Relaxed structures: GeSi3O8

In GeSi3O8, one Si atom in 12 (site 1 of 2) was replaced by Al, Ga or In. All runs used one cell of 48 atoms, in which the atoms and the lattice relaxed.

Al substituting for Si (site 1 of 2) in GeSi3O8 (P2/m), 1 in 12, relaxed in PBEsol:
48
Lattice="-0.0099 4.2591 5.4797 -0.0099 4.2591 -5.4797 -8.5331 -4.2775 0" pbc="T T T"
Si -0.019 4.252 -5.466
O -7.779 0.759 -4.11
O -0.848 3.407 -4.11
Si -0.019 4.252 -2.753
O -7.277 -1.319 -2.747
Ge -4.291 0.01 -2.73
O -5.64 1.304 -2.664
O -2.889 2.903 -2.739
O -1.284 5.558 -2.74
Si -6.461 -2.141 -1.367
O -5.132 -0.894 -1.364
O -7.751 0.816 -1.381
O -3.371 0.861 -1.359
Si -6.471 2.119 -1.373
Si -2.082 2.125 -1.369
O -5.142 3.365 -1.376
O -0.838 3.437 -1.386
O -3.38 5.12 -1.381
Si -2.092 6.384 -1.37
O -7.29 -1.282 -0.075
O -5.65 5.563 -0.076
O -2.879 -1.356 -0.001
Si -8.527 -0.032 -0.015
Ge -4.263 0 0.007
O -5.663 1.335 0.007
O -1.274 1.299 0
O -7.287 2.94 0.007
O -2.886 2.928 -0.001
Ge -4.301 4.269 -0.01
O -1.283 5.537 -0.001
Al -6.466 -2.141 1.37
O -5.1 -0.849 1.37
O -7.73 0.798 1.37
O -3.366 0.889 1.37
Si -6.472 2.117 1.37
Si -2.081 2.138 1.37
O -5.165 3.385 1.37
O -0.807 3.426 1.37
O -3.408 5.126 1.37
Si -2.096 6.369 1.37
Ge -4.263 0 2.733
O -5.663 1.335 2.733
O -2.886 2.928 2.741
O -1.283 5.537 2.741
O -7.29 -1.282 2.815
Si -8.527 -0.032 2.755
O -7.751 0.816 4.121
O -0.838 3.437 4.126

Ga substituting for Si (site 1 of 2) in GeSi3O8 (P2/m), 1 in 12, relaxed in PBEsol:
48
Lattice="-0.007 4.2705 5.4953 -0.007 4.2705 -5.4953 -8.5588 -4.2948 0" pbc="T T T"
Si -0.03 4.254 -5.485
O -7.829 0.723 -4.121
O -0.862 3.406 -4.121
O -7.302 -1.332 -2.76
Si -0.03 4.254 -2.758
Ge -4.295 0 -2.735
O -2.894 2.905 -2.744
O -1.284 5.574 -2.746
O -5.642 1.288 -2.62
Si -6.481 -2.151 -1.39
O -5.134 -0.9 -1.366
O -7.783 0.816 -1.387
O -3.369 0.859 -1.364
Si -6.488 2.12 -1.358
Si -2.086 2.129 -1.374
O -5.141 3.37 -1.382
O -0.847 3.448 -1.393
O -3.376 5.13 -1.384
Si -2.093 6.4 -1.374
O -7.321 -1.273 -0.125
O -5.649 5.559 -0.128
O -2.887 -1.365 -0.004
Si -8.556 -0.031 -0.019
Ge -4.26 0.007 0.003
O -5.677 1.34 0.015
O -1.277 1.303 -0.001
O -7.309 2.939 0.013
O -2.886 2.935 0.001
Ge -4.302 4.27 -0.013
O -1.286 5.548 0.001
Ga -6.489 -2.153 1.374
O -5.077 -0.829 1.374
O -7.75 0.787 1.374
O -3.363 0.898 1.374
Si -6.491 2.118 1.374
Si -2.078 2.144 1.374
O -5.181 3.403 1.374
O -0.797 3.43 1.374
O -3.422 5.14 1.374
Si -2.103 6.383 1.374
Ge -4.26 0.007 2.744
O -5.677 1.34 2.733
O -2.886 2.935 2.747
O -1.286 5.548 2.746
Si -8.556 -0.031 2.766
O -7.321 -1.273 2.873
O -7.783 0.816 4.134
O -0.847 3.448 4.141

In substituting for Si (site 1 of 2) in GeSi3O8 (P2/m), 1 in 12, relaxed in PBEsol:
48
Lattice="0.0038 4.2947 5.5419 0.0038 4.2947 -5.5419 -8.618 -4.3408 0" pbc="T T T"
O -7.944 0.637 -4.156
O -0.898 3.395 -4.156
O -7.357 -1.368 -2.802
O -2.905 2.905 -2.762
Si -0.059 4.254 -2.78
O -1.28 5.607 -2.766
Ge -4.302 -0.03 -2.749
O -5.643 1.245 -2.519
O -5.135 -0.926 -1.369
O -7.853 0.813 -1.406
O -3.36 0.851 -1.375
Si -2.092 2.136 -1.387
O -5.132 3.369 -1.402
O -0.868 3.469 -1.415
O -3.356 5.146 -1.396
Si -2.088 6.431 -1.384
Si -6.519 2.118 -1.322
O -5.639 5.54 -0.252
O -7.384 -1.26 -0.241
O -2.909 -1.39 -0.009
Ge -4.247 0.026 -0.002
O -5.7 1.347 0.038
O -1.284 1.313 -0.005
O -7.353 2.926 0.031
O -2.883 2.95 0.004
Ge -4.299 4.264 -0.022
Si 0.003 4.302 -0.034
O -1.29 5.567 0.006
Si -0.055 8.549 0.009
In -6.53 -2.181 1.385
O -5.025 -0.786 1.385
O -7.787 0.75 1.385
O -3.349 0.919 1.385
Si -6.527 2.115 1.385
Si -2.07 2.155 1.385
O -5.214 3.445 1.385
O -0.765 3.433 1.385
O -3.455 5.17 1.385
Si -2.117 6.406 1.385
O -5.7 1.347 2.733
Ge -4.247 0.026 2.773
O -2.883 2.95 2.767
Si 0.003 4.302 2.805
O -1.29 5.567 2.765
O -7.384 -1.26 3.012
Si -6.519 2.118 4.093
O -7.853 0.813 4.177
O -0.868 3.469 4.186
